Relaxed structures: TaSe2

Sheets with different numbers of (0001) layers were taken from layered TaSe2, stacked as in the bulk. Each sheet stands free in vacuum, and its atoms and in-plane lattice relaxed.

TaSe2 (P63mc), relaxed in PBE+D3(BJ) (VASP):
{"group": "P6_3mc", "cell": {"a": 3.426, "c": 24.872}, "sites": [["Se", "2a", 0, 0, 0.0559], ["Se", "2a", 0, 0, 0.191], ["Se", "2b", "1/3", "2/3", 0.3042], ["Se", "2b", "1/3", "2/3", 0.4394], ["Ta", "2b", "1/3", "2/3", 0.6237], ["Ta", "2b", "1/3", "2/3", 0.8717]]}
